Hexagonal NbMo3N4 from first principles

NbMo3N4 was built from WMo3N4 (P-6m2; itself made from MoN by substitution) by replacing W by Nb.

We optimised the atoms and lattice with plane-wave PBEsol in our DFT code, keeping the symmetry. For comparison we relaxed it with the machine-learned potential PET-MAD-S 1.6.

Computing times, on virtual CPUs of a shared Intel Xeon (Granite Rapids) server
Method | k-points | One run
PBEsol (our DFT code) | 14×14×3 | 50 s on 1 CPU
r2SCAN (VASP) | 14×14×3 | not given
PET-MAD-S 1.6 | n/a | under 1 s on 1 CPU
One run is the wall time to compute the 8-atom cell from scratch, at fixed geometry with those k-points, plus any analysis of its bands, orbitals and charges, which differs between methods.

The density of states is a broadened average over interpolated bands, and can be 20% or more from the value at the Fermi level itself.

Formation energy (eV/atom): PBEsol gives −0.768, PET-MAD-S 1.6 gives −0.709
Volume per atom (Å³): PBEsol gives 10.01, PET-MAD-S 1.6 gives 10.24
Bulk modulus (GPa): PBEsol gives 369, PET-MAD-S 1.6 gives 265
Density of states at E_F (states/eV per atom): PBEsol gives 0.33
Shear modulus (GPa): PBEsol gives 235, PET-MAD-S 1.6 gives 165
Highest phonon at Γ (cm⁻¹): PBEsol gives 620, PET-MAD-S 1.6 gives 621

It has no band gap in PBEsol, and the states at the Fermi level are mainly Mo d.

At 0 K, PBEsol finds no imaginary vibration at the zone centre, though PET-MAD-S 1.6 finds it unstable, with imaginary vibration in a supercell of 32 atoms (down to 165i cm⁻¹).

The crystal is hexagonal (P-6m2). Its primitive cell in JSON:
{"lattice_angstrom": [[2.8563, 0.0, 0.0], [-1.4282, 2.4737, 0.0], [0.0, 0.0, 11.3356]], "species": ["N", "N", "N", "N", "Mo", "Mo", "Mo", "Nb"], "fractional": [[0.3333, 0.6667, 0.1261], [0.6667, 0.3333, 0.3808], [0.6667, 0.3333, 0.6192], [0.3333, 0.6667, 0.8739], [0.0, 0.0, 0.5], [0.0, 0.0, 0.251], [0.0, 0.0, 0.749], [0.0, 0.0, 0.0]]}